Relaxed structures: Ir

In pure Ir, a fraction x of the Ir atoms was replaced by Ni. Every composition used one cell of 4 atoms, and the atoms and the lattice relaxed.

NiIr3 (Pm-3m), spin-polarized, relaxed in LDA (SIESTA):
{"group": "Pm-3m", "cell": {"a": 3.74}, "sites": [["Ir", "3c", 0, 0.5, 0.5], ["Ni", "1a", 0, 0, 0]]}

NiIr (P4/mmm), relaxed in PBEsol (VASP):
{"group": "P4/mmm", "cell": {"a": 2.637, "c": 3.535}, "sites": [["Ir", "1d", 0.5, 0.5, 0.5], ["Ni", "1a", 0, 0, 0]]}
